Relaxed structures: TiCoNi2Si2

One point defect at a time was put into TiCoNi2Si2: Ti-on-Si antisite (7-fold site); Ni vacancy (4-fold site). The perfect cell has 24 atoms. Its lattice was held, and the atoms relaxed.

TiCoNi2Si2 (P21/m), relaxed in PBEsol:
{"group": "P2_1/m", "cell": {"a": 5.702, "b": 3.558, "c": 6.931, "beta": 92.33}, "sites": [["Co", "2e", 0.034, 0.25, 0.1722], ["Ni", "2e", 0.1547, 0.25, 0.5542], ["Ni", "2e", 0.3582, 0.75, 0.0568], ["Si", "2e", 0.2137, 0.75, 0.3538], ["Si", "2e", 0.2285, 0.25, 0.8811], ["Ti", "2e", 0.4676, 0.75, 0.6803]]}

A neutral Ti-on-Si antisite (7-fold site) in TiCoNi2Si2 (P21/m), 24-atom cell, relaxed in r2SCAN:
24
Lattice="-5.7367 3.5595 0.1286 5.7367 3.5595 -0.1286 0.1444 3.5595 -6.9393" pbc="T T T"
Ti -0.662 9.789 -6.567
Ni -3.725 6.229 -6.488
Ni 2.218 6.229 -6.508
Si -1.365 6.229 -6.053
Co 0.258 4.627 -5.631
Co 0.258 7.832 -5.631
Ti 3.17 4.561 -4.786
Ti -2.567 4.338 -4.657
Si -4.436 6.229 -4.438
Si 1.292 6.229 -4.295
Ni -0.823 2.67 -3.847
Ni -0.909 6.229 -3.849
Ni 0.992 4.296 -3.099
Ni -4.745 4.602 -2.97
Si 4.605 4.45 -2.49
Si -1.131 4.448 -2.362
Ti 2.755 6.229 -2.22
Ti -2.996 6.229 -2.094
Co 0.286 6.229 -1.774
Co -0.248 2.67 -1.046
Si 1.208 4.405 -0.786
Si -4.529 4.494 -0.657
Ni 3.545 4.494 -0.446
Ni -2.192 4.405 -0.318

A neutral Ti-on-Si antisite (7-fold site) in TiCoNi2Si2 (P21/m), 24-atom cell, relaxed in PBEsol:
24
Lattice="-5.7002 3.5581 0.121 5.7002 3.5581 -0.121 0.1346 3.5581 -6.9296" pbc="T T T"
Ni -3.704 6.227 -6.483
Ni 2.211 6.227 -6.501
Ti -0.683 9.785 -6.497
Si -1.35 6.227 -6.055
Co 0.258 4.617 -5.614
Co 0.258 7.836 -5.614
Ti 3.141 4.548 -4.782
Ti -2.559 4.347 -4.661
Si -4.39 6.227 -4.417
Si 1.288 6.227 -4.302
Ni -0.82 2.669 -3.85
Ni -0.911 6.227 -3.848
Ni 0.978 4.313 -3.086
Ni -4.723 4.582 -2.965
Si 4.548 4.457 -2.508
Si -1.152 4.438 -2.387
Ti 2.719 6.227 -2.22
Ti -2.985 6.227 -2.094
Co 0.226 6.227 -1.73
Co -0.24 2.669 -1.078
Si 1.209 4.404 -0.78
Si -4.492 4.491 -0.659
Ni 3.544 4.487 -0.451
Ni -2.156 4.408 -0.33

A neutral Ni vacancy (4-fold site) in TiCoNi2Si2 (P21/m), 24-atom cell, relaxed in r2SCAN:
23
Lattice="-5.7367 3.5595 0.1286 5.7367 3.5595 -0.1286 0.1444 3.5595 -6.9393" pbc="T T T"
Ni 2.241 6.229 -6.573
Ni -3.55 6.229 -6.44
Si 4.62 6.229 -6.156
Si -1.185 6.229 -6.094
Co 0.335 4.465 -5.76
Co 0.335 7.993 -5.76
Ti 3.111 4.402 -4.794
Ti -2.625 4.497 -4.665
Si 1.326 6.229 -4.494
Si -4.611 6.229 -4.371
Ni -0.81 6.229 -3.834
Ni 0.944 4.453 -3.094
Ni 0.944 8.005 -3.094
Si 4.576 4.494 -2.594
Si -1.161 4.404 -2.465
Ti 2.762 6.229 -2.262
Ti -3.011 6.229 -2.167
Co -0.197 2.67 -1.217
Co -0.167 6.229 -1.21
Si 1.347 4.443 -0.847
Si -4.39 4.456 -0.719
Ni 3.721 4.431 -0.481
Ni -2.016 4.468 -0.352

A neutral Ni vacancy (4-fold site) in TiCoNi2Si2 (P21/m), 24-atom cell, relaxed in PBEsol:
23
Lattice="-5.7002 3.5581 0.121 5.7002 3.5581 -0.121 0.1346 3.5581 -6.9296" pbc="T T T"
Ni 2.213 6.227 -6.565
Ni -3.544 6.227 -6.433
Si -1.185 6.227 -6.09
Si 4.58 6.227 -6.134
Co 0.321 4.464 -5.734
Co 0.321 7.99 -5.734
Ti 3.092 4.405 -4.789
Ti -2.609 4.49 -4.668
Si 1.325 6.227 -4.482
Si -4.583 6.227 -4.356
Ni -0.812 6.227 -3.829
Ni 0.945 4.457 -3.089
Ni 0.945 7.996 -3.089
Si 4.536 4.504 -2.601
Si -1.164 4.391 -2.48
Ti -2.993 6.227 -2.168
Ti 2.732 6.227 -2.247
Co -0.192 2.669 -1.226
Co -0.169 6.227 -1.222
Si 1.33 4.44 -0.841
Si -4.37 4.455 -0.72
Ni 3.702 4.428 -0.479
Ni -1.999 4.467 -0.357
